Relaxed structures: TiV2NiSi2

In TiV2NiSi2, every Ti atom was replaced by Zr or Hf. Each began in the structure of TiV2NiSi2, and the atoms and the lattice relaxed within its symmetry.

ZrV2NiSi2 (R-3m), relaxed in PBEsol (GPAW):
{"group": "R-3m", "cell": {"a": 3.735, "c": 24.206}, "sites": [["Ni", "3a", 0, 0, 0], ["Si", "6c", 0, 0, 0.0968], ["V", "6c", 0, 0, 0.3752], ["Zr", "3b", 0, 0, 0.5]]}

HfV2NiSi2 (R-3m), relaxed in PBEsol (GPAW):
{"group": "R-3m", "cell": {"a": 3.735, "c": 23.979}, "sites": [["Hf", "3b", 0, 0, 0.5], ["Ni", "3a", 0, 0, 0], ["Si", "6c", 0, 0, 0.0976], ["V", "6c", 0, 0, 0.3756]]}

HfV2NiSi2 (R-3m), held on the lattice of TiV2NiSi2, relaxed in r2SCAN (VASP):
{"group": "R-3m", "cell": {"a": 3.725, "c": 23.253}, "sites": [["Hf", "3b", 0, 0, 0.5], ["Ni", "3a", 0, 0, 0], ["Si", "6c", 0, 0, 0.0978], ["V", "6c", 0, 0, 0.3756]]}

HfV2NiSi2 (R-3m), held on the lattice of TiV2NiSi2, relaxed in PBEsol (GPAW):
{"group": "R-3m", "cell": {"a": 3.695, "c": 23.213}, "sites": [["Hf", "3b", 0, 0, 0.5], ["Ni", "3a", 0, 0, 0], ["Si", "6c", 0, 0, 0.0982], ["V", "6c", 0, 0, 0.3757]]}
